Relaxed structures: Mg2Cd5STe6

One point defect at a time was put into Mg2Cd5STe6: Te vacancy (site 3 of 6); S interstitial; H interstitial. The perfect cell has 28 atoms. Its lattice was held, and the atoms relaxed.

Mg2Cd5STe6 (Cm), relaxed in PBEsol:
{"group": "Cm", "cell": {"a": 32.258, "b": 4.513, "c": 6.338, "beta": 101.26}, "sites": [["Cd", "2a", 0.0632, 0.5, 0.5559], ["Cd", "2a", 0.1418, 0, 0.1345], ["Cd", "2a", 0.2885, 0, 0.2809], ["Cd", "2a", 0.3587, 0.5, 0.851], ["Cd", "2a", 0.4989, 0.5, 0.0407], ["Mg", "2a", 0.2118, 0.5, 0.7061], ["Mg", "2a", 0.4378, 0, 0.4265], ["S", "2a", 0.499, 0, 0.2496], ["Te", "2a", 0.067, 0, 0.8222], ["Te", "2a", 0.1384, 0.5, 0.3922], ["Te", "2a", 0.2147, 0, 0.9599], ["Te", "2a", 0.2851, 0.5, 0.5363], ["Te", "2a", 0.3627, 0, 0.1155], ["Te", "2a", 0.4326, 0.5, 0.6789]]}

A neutral Te vacancy (site 3 of 6) in Mg2Cd5STe6 (Cm), 28-atom cell, relaxed in PBEsol:
27
Lattice="1.259 -4.5127 -6.2112 -1.259 -4.5127 6.2112 -14.8779 2.2564 -6.2283" pbc="T T T"
Cd -13.512 -2.265 -12.247
Te -12.432 -2.256 -7.441
Te -7.952 -2.25 -6.527
Cd -14.861 -2.252 -6.023
Te -3.411 -2.258 -5.481
Cd -10.501 -2.264 -5.335
S -15.135 -4.525 -4.72
S -15.151 0.009 -4.697
Mg -6.043 -2.261 -4.494
Te -10.784 -4.701 -3.995
Te -10.79 0.173 -3.994
Mg -5.799 -6.763 -3.829
Cd -1.289 -2.267 -3.579
Mg -13.431 -4.541 -2.932
Mg -13.435 0.02 -2.919
Te -6.606 -4.376 -2.742
Te -6.568 -0.137 -2.738
Te -1.847 -4.491 -1.927
Cd -9.354 -4.118 -1.611
Cd -9.325 -0.353 -1.629
Te -13.568 -2.264 -1.262
Cd -4.483 -4.476 -0.891
Cd -4.427 -0.035 -0.892
Cd -11.015 -2.261 0.179
Te -4.728 -2.253 0.842
Cd -2.547 -2.248 2.695
Te -3.041 -4.536 4.283

A neutral S interstitial in Mg2Cd5STe6 (Cm), 28-atom cell, relaxed in PBEsol:
29
Lattice="1.259 -4.5127 -6.2112 -1.259 -4.5127 6.2112 -14.8779 2.2564 -6.2283" pbc="T T T"
Cd -13.65 -2.264 -12.258
S -13.011 -2.115 -8.766
Cd -7.637 -4.308 -7.995
Cd -3.103 -4.438 -7.168
Te -12.272 -2.912 -6.558
Te -7.748 -2.033 -6.397
Cd -10.548 -6.562 -5.513
Te -3.333 -2.191 -5.534
Cd -10.146 -1.855 -5.089
Mg -5.932 -6.652 -4.503
Mg -5.834 -2.103 -4.412
Te -10.84 -4.338 -3.809
Te -10.924 0.352 -3.684
Cd -1.334 -2.271 -3.565
Mg -13.539 -4.411 -3.067
Te -6.285 -4.395 -2.96
Mg -13.634 0.065 -2.978
Te -6.337 0.153 -2.922
Te -1.751 -4.533 -2.011
Cd -8.838 -4.316 -1.845
Te -13.751 -2.259 -1.312
Cd -4.331 -4.465 -0.966
Te -9.178 -2.082 -0.234
Cd -0.107 -4.537 0.239
Te -4.639 -2.199 0.642
S -0.4 -6.789 1.424
S -0.351 -2.298 1.392
Cd -2.594 -2.256 2.57
Te -3.039 -4.497 4.191

A neutral H interstitial in Mg2Cd5STe6 (Cm), 28-atom cell, relaxed in PBEsol:
29
Lattice="1.259 -4.5127 -6.2112 -1.259 -4.5127 6.2112 -14.8779 2.2564 -6.2283" pbc="T T T"
Te -12.402 -2.298 -7.324
Te -7.88 -2.281 -6.427
Cd -14.872 2.16 -6.1
Cd -14.836 -1.924 -5.95
Te -3.404 -2.311 -5.521
Cd -10.439 -2.262 -5.353
H -15.097 -3.721 -5.048
S -15.185 0.166 -4.586
Mg -5.952 -2.296 -4.45
S -15.247 -5.015 -4.358
Te -10.888 -4.541 -3.811
Te -10.911 0.003 -3.8
Cd -1.525 -2.393 -3.469
Te -6.34 -4.545 -2.916
Te -6.337 -0.021 -2.946
Mg -13.521 0.03 -2.81
Mg -13.433 -4.601 -2.714
Te -1.808 -4.599 -1.833
Cd -8.923 -4.544 -1.838
Cd -8.92 -0.011 -1.849
Te -13.694 -2.265 -1.233
Cd -4.383 -0.03 -0.964
Cd -4.428 -4.54 -0.895
Te -9.161 -2.274 -0.24
Te -4.648 -2.261 0.696
Cd -11.745 -2.274 0.791
Mg -7.217 -2.27 1.738
Cd -2.634 -2.235 2.642
Te -3.041 -4.538 4.2
